Relaxed structures: HgSnZn2Te4

In HgSnZn2Te4, every Sn atom was replaced by Ge or Pb. Each began in the structure of HgSnZn2Te4, and the atoms and the lattice relaxed within its symmetry.

HgGeZn2Te4 (C2/m), unstable to distortion according to a learned potential, relaxed in PBEsol (GPAW):
{"group": "C2/m", "cell": {"a": 13.647, "b": 4.082, "c": 7.104, "beta": 100.15}, "sites": [["Ge", "2a", 0, 0, 0], ["Hg", "2d", 0, 0.5, 0.5], ["Te", "4i", 0.1306, 0.5, 0.8825], ["Te", "4i", 0.1363, 0, 0.3692], ["Zn", "4i", 0.2489, 0.5, 0.2499]]}

HgPbZn2Te4 (C2/m), unstable to distortion according to a learned potential, relaxed in PBEsol (GPAW):
{"group": "C2/m", "cell": {"a": 14.145, "b": 4.156, "c": 7.185, "beta": 99.63}, "sites": [["Hg", "2d", 0, 0.5, 0.5], ["Pb", "2a", 0, 0, 0], ["Te", "4i", 0.1383, 0, 0.3891], ["Te", "4i", 0.1431, 0.5, 0.8732], ["Zn", "4i", 0.2408, 0.5, 0.2477]]}

HgGeZn2Te4 (C2/m), held on the lattice of HgSnZn2Te4, relaxed in r2SCAN (VASP):
{"group": "C2/m", "cell": {"a": 14.15, "b": 4.21, "c": 7.276, "beta": 100.07}, "sites": [["Ge", "2a", 0, 0, 0], ["Hg", "2d", 0, 0.5, 0.5], ["Te", "4i", 0.1274, 0.5, 0.8728], ["Te", "4i", 0.1387, 0, 0.3599], ["Zn", "4i", 0.2436, 0.5, 0.2507]]}

HgGeZn2Te4 (C2/m), held on the lattice of HgSnZn2Te4, relaxed in PBEsol (GPAW):
{"group": "C2/m", "cell": {"a": 13.924, "b": 4.148, "c": 7.167, "beta": 99.87}, "sites": [["Ge", "2a", 0, 0, 0], ["Hg", "2d", 0, 0.5, 0.5], ["Te", "4i", 0.1301, 0.5, 0.8803], ["Te", "4i", 0.1367, 0, 0.3677], ["Zn", "4i", 0.247, 0.5, 0.2498]]}
